Relaxed structures from a DFT study of SiGe (F-43m) with Ga on 6.25% of the Ge sites (1.5×10²¹ cm⁻³); ordered alloy, periodic array of neutral dopants, at the undoped r2SCAN lattice

They can include metastable forms, forms that only their symmetry keeps from distorting, and reference structures, such as a clean host or a free molecule. Many lattices were held, and may come from another functional.

A doped cell (GaGe15Si16), relaxed in r2SCAN on the undoped crystal's lattice:
{"group": "I-43m", "cell": {"a": 11.094}, "sites": [["Ga", "2a", 0, 0, 0], ["Ge", "6b", 0, 0, 0.5], ["Ge", "24g", 0.0012, 0.25, 0.25], ["Si", "8c", 0.1243, 0.1243, 0.1243], ["Si", "24g", 0.1246, 0.1246, 0.6254]]}
